Relaxed structures: BeO

Biaxial strain was applied to BeO in the (0001) plane. Positive strain is tensile. The atoms and the rest of the lattice relaxed, so that the only stress is the imposed one.

BeO (P63mc), +1.2% biaxial strain in the (0001) plane, relaxed in PBE (VASP):
{"group": "P6_3mc", "cell": {"a": 2.746, "c": 4.388}, "sites": [["Be", "2b", "1/3", "2/3", 0.9991], ["O", "2b", "1/3", "2/3", 0.3784]]}

BeO (P63mc), +2.4% biaxial strain in the (0001) plane, relaxed in PBE (VASP):
{"group": "P6_3mc", "cell": {"a": 2.779, "c": 4.368}, "sites": [["Be", "2b", "1/3", "2/3", 0.9985], ["O", "2b", "1/3", "2/3", 0.379]]}

BeO (P63mc), +3.6% biaxial strain in the (0001) plane, relaxed in PBE (VASP):
{"group": "P6_3mc", "cell": {"a": 2.811, "c": 4.348}, "sites": [["Be", "2b", "1/3", "2/3", 0.9979], ["O", "2b", "1/3", "2/3", 0.3796]]}

BeO (P63mc), +3.6% biaxial strain in the (0001) plane, other dimensions held, relaxed in PBE (VASP):
{"group": "P6_3mc", "cell": {"a": 2.811, "c": 4.407}, "sites": [["Be", "2b", "1/3", "2/3", 0.9987], ["O", "2b", "1/3", "2/3", 0.3788]]}
